Crystal record: LiCuPO4 (R-3)

This crystal was built from LiNiPO4 (R-3) by replacing Ni by Cu.

VASP relaxed the cell in PBE, with PBE PAW potentials (Li_sv, O, P, Cu), a 520 eV cutoff, Gaussian smearing of 0.1 eV. A copy was also relaxed with the machine-learned potential PET-OMat-S.

Computing times, on virtual CPUs of a shared server
Method | k-points | One run
PBE (VASP) | 8×8×8 | 2.4 min on 16 CPUs
PET-OMat-S | n/a | under 1 s on 1 CPU
One run is the wall time to compute the 14-atom cell from scratch, at fixed geometry with those k-points, plus any analysis of its bands, orbitals and charges, which differs between methods.

A machine-learned potential finds that this structure, once disturbed, distorts and gains at least 48 meV per atom. The density of states is a broadened average over interpolated bands, and can be 20% or more from the value at the Fermi level itself. The orbitals' densities at the program's own Fermi level add up to more than the PBE density of states. Two such values in three are over 10% too low, and some by half. PBE often misses the gap of magnetic compounds like this one. The formation energy's elemental references include orthorhombic P. Bulk LiCuPO4 was computed with one antiparallel order, which can lower its symmetry. At its relaxed geometry under PBE, the parallel order ends about 60 meV per magnetic atom lower, so the moment, gap and stability given are not the ground state's.

The crystal is trigonal (R-3). Its primitive cell in fractional coordinates:
a, b, c = 4.892, 4.892, 8.284 Å; α, β, γ = 90°, 107.17°, 120°
Li 0.4395 0.7197 0.1592
Li 0.5605 0.2803 0.8408
O 0.2824 0.6412 0.9236
O 0.7176 0.3588 0.0764
O 0.7932 0.2623 0.6622
O 0.6001 0.4691 0.3378
O 0.3999 0.5309 0.6622
O 0.2068 0.7377 0.3378
O 0.8687 0.131 0.3378
O 0.1313 0.869 0.6622
P 0.1538 0.5769 0.7308
P 0.8462 0.4231 0.2692
Cu 0.6839 0.8419 0.5258
Cu 0.3161 0.1581 0.4742

Property | Method and value
Formation energy (eV/atom) | PBE gives −1.731
Volume per atom (Å³) | PBE gives 11.53, PET-OMat-S gives 11.48
Density of states within 0.4 eV of E_F (states/eV per atom) | PBE gives 0.42

It has no band gap in PBE, and the states at the Fermi level are mainly Cu d and O p.

At 0 K, PET-OMat-S finds it unstable, with imaginary vibration at the zone centre (down to 140i cm⁻¹).